Relaxed structures: HfTa3C4

One point defect at a time was put into HfTa3C4: Ta-on-Hf antisite; Ta vacancy. The perfect cell has 32 atoms. Its lattice was held, and the atoms relaxed.

A neutral Ta-on-Hf antisite in HfTa3C4 (Pm-3m), 32-atom cell, relaxed in r2SCAN (VASP):
{"group": "Im-3m", "cell": {"a": 9.006}, "sites": [["C", "8c", 0.25, 0.25, 0.25], ["C", "12d", 0, 0.25, 0.5], ["C", "12e", 0, 0, 0.2481], ["Hf", "6b", 0, 0, 0.5], ["Ta", "2a", 0, 0, 0], ["Ta", "24h", 0, 0.2487, 0.2487]]}

A neutral Ta-on-Hf antisite in HfTa3C4 (Pm-3m), 32-atom cell, relaxed in PBE (VASP):
{"group": "Im-3m", "cell": {"a": 9.029}, "sites": [["C", "8c", 0.25, 0.25, 0.25], ["C", "12d", 0, 0.25, 0.5], ["C", "12e", 0, 0, 0.2478], ["Hf", "6b", 0, 0, 0.5], ["Ta", "2a", 0, 0, 0], ["Ta", "24h", 0, 0.2491, 0.2491]]}

A neutral Ta vacancy in HfTa3C4 (Pm-3m), 32-atom cell, relaxed in r2SCAN (VASP):
{"group": "I4/mmm", "cell": {"a": 9.006, "c": 9.006}, "sites": [["C", "4d", 0, 0.5, 0.25], ["C", "4e", 0, 0, 0.2472], ["C", "8f", 0.25, 0.25, 0.25], ["C", "8i", 0, 0.2482, 0], ["C", "8j", 0, 0.2598, 0.5], ["Hf", "8h", 0.2472, 0.2472, 0.5], ["Ta", "2a", 0, 0, 0], ["Ta", "4c", 0, 0.5, 0], ["Ta", "16n", 0, 0.246, 0.2545]]}

A neutral Ta vacancy in HfTa3C4 (Pm-3m), 32-atom cell, relaxed in PBE (VASP):
{"group": "I4/mmm", "cell": {"a": 9.029, "c": 9.029}, "sites": [["C", "4d", 0, 0.5, 0.25], ["C", "4e", 0, 0, 0.2478], ["C", "8f", 0.25, 0.25, 0.25], ["C", "8i", 0, 0.2484, 0], ["C", "8j", 0, 0.2591, 0.5], ["Hf", "8h", 0.2474, 0.2474, 0.5], ["Ta", "2a", 0, 0, 0], ["Ta", "4c", 0, 0.5, 0], ["Ta", "16n", 0, 0.2462, 0.2542]]}
